Relaxed structures: In3GaTeSe3

One point defect at a time was put into In3GaTeSe3: Se-on-Ga antisite; Ga-on-Se antisite (site 3 of 3); Ga interstitial. The perfect cell has 32 atoms. Its lattice was held, and the atoms relaxed.

In3GaTeSe3 (Pmn21), relaxed in r2SCAN+D3(BJ):
{"group": "Pmn2_1", "cell": {"a": 4.019, "b": 6.982, "c": 17.131}, "sites": [["Ga", "2a", 0, 0.4199, 0.3309], ["In", "2a", 0, 0.0823, 0.6653], ["In", "2a", 0, 0.0861, 0.8264], ["In", "2a", 0, 0.4174, 0.1769], ["Se", "2a", 0, 0.093, 0.0955], ["Se", "2a", 0, 0.4236, 0.5993], ["Se", "2a", 0, 0.4278, 0.8933], ["Te", "2a", 0, 0.0975, 0.4124]]}

In3GaTeSe3 (Pmn21), relaxed in rVV10:
{"group": "Pmn2_1", "cell": {"a": 4.114, "b": 7.146, "c": 17.003}, "sites": [["Ga", "2a", 0, 0.421, 0.333], ["In", "2a", 0, 0.0833, 0.6634], ["In", "2a", 0, 0.0882, 0.8286], ["In", "2a", 0, 0.4186, 0.1746], ["Se", "2a", 0, 0.0928, 0.0922], ["Se", "2a", 0, 0.4236, 0.5947], ["Se", "2a", 0, 0.4282, 0.8981], ["Te", "2a", 0, 0.0971, 0.4154]]}

A neutral Se-on-Ga antisite in In3GaTeSe3 (Pmn21), 32-atom cell, spin-polarized, relaxed in r2SCAN+D3(BJ):
32
Lattice="8.0386 0 0 4.0193 -6.9821 0 -4.0193 0 -17.1307" pbc="T T T"
Se 0.149 -6.371 -15.518
Se 4.067 -6.434 -15.453
Se -1.899 -2.96 -15.496
Se 2.335 -2.887 -15.503
In 0.258 -4.001 -14.449
In 2.136 -0.543 -14.263
In -1.943 -0.649 -14.162
In 4.226 -4.161 -14.099
Se -0.072 -3.537 -11.899
Ga 4.083 -4.191 -11.485
In 2.101 -0.528 -11.514
In -2.199 -0.743 -11.402
Se 1.992 -3.069 -10.705
Te 3.96 -6.455 -10.101
Te 7.983 -6.097 -10.031
Se 5.129 -2.753 -9.921
Se 2.004 -0.681 -6.935
Se 6.009 -0.665 -6.919
Se 3.989 -4.081 -6.816
Se 8.02 -4.029 -6.849
In 4.013 -6.463 -5.711
In 8.017 -6.42 -5.737
In 1.992 -2.933 -5.512
In 6.002 -2.934 -5.526
In 4.029 -6.417 -2.959
In 8.031 -6.396 -2.979
Ga 2.007 -2.947 -2.88
Ga 6.025 -2.945 -2.889
Se 4.021 -4.022 -1.823
Se 8.033 -4.014 -1.82
Te 2.021 -0.702 -1.481
Te 6.019 -0.692 -1.496

A neutral Se-on-Ga antisite in In3GaTeSe3 (Pmn21), 32-atom cell, spin-polarized, relaxed in rVV10:
32
Lattice="8.2287 0 0 4.1144 -7.146 0 -4.1144 0 -17.0027" pbc="T T T"
Se 2.344 -2.968 -15.451
Se 4.163 -6.588 -15.419
Se 0.139 -6.503 -15.448
Se -1.945 -3.031 -15.446
In 0.235 -4.093 -14.313
In 2.174 -0.563 -14.189
In 4.304 -4.258 -14.06
In -1.991 -0.658 -14.099
Se -0.078 -3.606 -11.699
Ga 4.192 -4.306 -11.398
In 2.164 -0.546 -11.39
In -2.224 -0.754 -11.289
Se 2.086 -3.132 -10.535
Te 4.07 -6.604 -9.965
Te 8.195 -6.255 -9.904
Se 5.281 -2.836 -9.804
Se 2.052 -0.694 -6.95
Se 8.204 -4.118 -6.883
Se 6.147 -0.678 -6.928
Se 4.08 -4.184 -6.833
In 4.106 -6.616 -5.699
In 8.203 -6.559 -5.734
In 2.034 -3.007 -5.516
In 6.142 -3.009 -5.525
In 4.124 -6.557 -2.899
In 8.219 -6.532 -2.923
Ga 2.053 -3.021 -2.831
Ga 6.166 -3.02 -2.836
Se 4.114 -4.114 -1.735
Se 8.223 -4.106 -1.73
Te 2.069 -0.717 -1.417
Te 6.158 -0.704 -1.434

A neutral Ga-on-Se antisite (site 3 of 3) in In3GaTeSe3 (Pmn21), 32-atom cell, spin-polarized, relaxed in r2SCAN+D3(BJ):
32
Lattice="8.0386 0 0 4.0193 -6.9821 0 -4.0193 0 -17.1307" pbc="T T T"
Se 4.012 -6.379 -15.481
Se 8.045 -6.379 -15.481
Se 2.01 -3.013 -15.411
Se 6.029 -2.999 -15.398
In -2.01 -0.615 -14.271
In 2.01 -0.622 -14.308
In 0 -4.12 -14.076
In 4.019 -4.12 -14.076
In 2.01 -0.659 -11.552
In -2.01 -0.647 -11.505
Ga -0.006 -4.107 -11.432
Ga 4.025 -4.107 -11.432
Se 2.01 -3.036 -10.371
Se 6.029 -3.037 -10.367
Te 4.04 -6.366 -10.031
Te 8.017 -6.366 -10.031
Se 4.011 -3.896 -6.963
Se 8.047 -3.896 -6.963
Se 6.029 -0.606 -7.015
Ga 2.01 -0.556 -6.552
In 3.911 -6.244 -5.831
In 8.147 -6.244 -5.831
In 6.029 -2.855 -5.568
In 2.01 -2.948 -5.515
In 3.983 -6.341 -3.042
In 8.075 -6.341 -3.042
Ga 2.01 -2.997 -2.883
Ga 6.029 -2.914 -2.912
Se 4.054 -3.991 -1.807
Se 8.004 -3.991 -1.807
Te 2.01 -0.662 -1.62
Te 6.029 -0.663 -1.518

A neutral Ga-on-Se antisite (site 3 of 3) in In3GaTeSe3 (Pmn21), 32-atom cell, spin-polarized, relaxed in rVV10:
32
Lattice="8.2287 0 0 4.1144 -7.146 0 -4.1144 0 -17.0027" pbc="T T T"
Se 4.104 -6.536 -15.409
Se 8.239 -6.536 -15.409
Se 2.057 -3.107 -15.369
Se 6.172 -3.084 -15.338
In 2.057 -0.663 -14.247
In -2.057 -0.648 -14.185
In 0.003 -4.22 -13.986
In 4.111 -4.22 -13.986
In -2.057 -0.699 -11.364
In 2.057 -0.715 -11.441
Ga -0.006 -4.205 -11.278
Ga 4.121 -4.205 -11.278
Se 2.057 -3.115 -10.174
Se 6.172 -3.124 -10.181
Te 4.15 -6.552 -9.881
Te 8.194 -6.552 -9.881
Se 6.172 -0.585 -6.956
Ga 2.057 -0.527 -7.041
Se 4.113 -4.016 -6.945
Se 8.23 -4.016 -6.945
In 4.101 -6.435 -5.787
In 8.242 -6.435 -5.787
In 2.057 -2.872 -5.603
In 6.172 -2.92 -5.559
In 4.107 -6.478 -2.939
In 8.237 -6.478 -2.939
Ga 2.057 -2.992 -2.877
Ga 6.172 -2.973 -2.857
Se 4.13 -4.048 -1.741
Se 8.213 -4.048 -1.741
Te 2.057 -0.666 -1.478
Te 6.172 -0.666 -1.44

A neutral Ga interstitial in In3GaTeSe3 (Pmn21), 32-atom cell, relaxed in r2SCAN+D3(BJ):
33
Lattice="8.0386 0 0 4.0193 -6.9821 0 -4.0193 0 -17.1307" pbc="T T T"
Se 4.039 -6.299 -15.463
Se 8.018 -6.299 -15.463
Se 2.01 -2.951 -15.422
Se 6.029 -2.917 -15.313
In 2.01 -0.588 -14.258
In -2.01 -0.486 -14.205
In 0.042 -4.044 -14.004
In 3.977 -4.044 -14.004
In 2.01 -0.586 -11.502
Ga 0.012 -4.018 -11.369
Ga 4.008 -4.018 -11.369
In -2.01 -0.603 -11.445
Se 2.01 -2.953 -10.324
Se 6.029 -2.991 -10.321
Te 4.033 -6.289 -10.019
Te 8.025 -6.289 -10.019
Se 2.01 -0.654 -6.983
Se 6.029 -0.637 -7.024
Se 4.005 -4.033 -6.931
Se 8.053 -4.033 -6.931
In 4.011 -6.413 -5.807
In 8.047 -6.413 -5.807
In 2.01 -2.915 -5.592
In 6.029 -2.903 -5.626
In 4.01 -6.456 -3.048
In 8.048 -6.456 -3.048
Ga 6.029 -3.049 -2.985
Ga 2.01 -2.948 -2.962
Se 3.982 -4.042 -1.901
Se 8.075 -4.042 -1.901
Te 6.029 -0.778 -1.557
Te 2.01 -0.704 -1.537
Ga 10.048 -5.059 -0.054

A neutral Ga interstitial in In3GaTeSe3 (Pmn21), 32-atom cell, relaxed in rVV10:
33
Lattice="8.2287 0 0 4.1144 -7.146 0 -4.1144 0 -17.0027" pbc="T T T"
Se 4.121 -6.453 -15.358
Se 8.222 -6.453 -15.358
Se 2.057 -3.031 -15.398
Se 6.172 -2.962 -15.233
In 2.057 -0.629 -14.176
In -2.057 -0.499 -14.081
In 0.049 -4.115 -13.92
In 4.065 -4.115 -13.92
In 2.057 -0.632 -11.371
In -2.057 -0.63 -11.276
Ga 0.018 -4.106 -11.232
Ga 4.097 -4.106 -11.232
Se 6.172 -3.067 -10.14
Se 2.057 -3.029 -10.127
Te 4.14 -6.44 -9.88
Te 8.203 -6.44 -9.88
Se 4.095 -4.136 -6.973
Se 8.249 -4.136 -6.973
Se 2.057 -0.674 -7.024
Se 6.172 -0.659 -7.041
In 4.115 -6.569 -5.809
In 8.229 -6.569 -5.809
In 6.172 -2.992 -5.667
In 2.057 -2.985 -5.619
In 4.124 -6.604 -2.998
In 8.22 -6.604 -2.998
Ga 6.172 -3.104 -2.978
Ga 2.057 -2.985 -2.94
Se 4.091 -4.12 -1.861
Se 8.252 -4.12 -1.861
Te 6.172 -0.804 -1.517
Te 2.057 -0.719 -1.44
Ga 10.286 -5.168 -0.056
